Crystal record: Pd5Zn4Al (P4/mmm)

The starting structure is a calculated one from the Alexandria database (agm003645212).

r2SCAN: meta-GGA DFT (our DFT code), gave the structure
PBEsol: plane-wave DFT (our DFT code), relaxed for itself
PET-OMat-S: machine-learned potential, relaxed for itself
HISS: hybrid DFT (our DFT code), at the r2SCAN geometry

Computing times, on virtual CPUs of a shared AMD EPYC server
Method | k-points | One run
r2SCAN (our DFT code) | 11×11×2 | 60 s on 1 CPU
r2SCAN (GPAW) | 11×11×2 | not given
PBEsol (our DFT code) | 11×11×2 | 43 s on 1 CPU
r2SCAN+SOC (our DFT code) | 11×11×2 | 66 s on 2 CPUs
HSE06 (our DFT code) | 10×10×2 | 1.8 min on 6 CPUs
HISS (our DFT code) | 10×10×2 | 47 s on 6 CPUs
PET-OMat-S | n/a | under 1 s on 1 CPU
One run is the wall time to compute the 10-atom cell from scratch, at fixed geometry with those k-points, plus any analysis of its bands, orbitals and charges, which differs between methods.

HISS tends to make a metal's bands too wide and its moments too large, so a GGA is often nearer to measurement. HISS is a doubly range-separated hybrid on PBE, with exact exchange only at middle range. The density of states is a broadened average over interpolated bands, and can be 20% or more from the value at the Fermi level itself.

Formation energy (eV/atom): r2SCAN gives −0.655, PBEsol gives −0.639, PET-OMat-S gives −0.631
Volume per atom (Å³): r2SCAN gives 13.97, PBEsol gives 13.77, PET-OMat-S gives 14.48
Density of states at E_F (states/eV per atom): r2SCAN gives 0.31, PBEsol gives 0.30, HISS gives 0.24
Highest phonon at Γ (cm⁻¹): PBEsol gives 296, PET-OMat-S gives 275

It has no band gap in r2SCAN. It has none in HSE06 or HISS either.

At 0 K, PBEsol finds it unstable against strain.

Tetragonal, P4/mmm (No. 123), with a = 3.100 Å, c = 14.540 Å
Al 1d (1/2, 1/2, 1/2)
Zn 2h (1/2, 1/2, 0.0997), 2h (1/2, 1/2, 0.2981)
Pd 1a (0, 0, 0), 2g (0, 0, 0.2001), 2g (0, 0, 0.4021)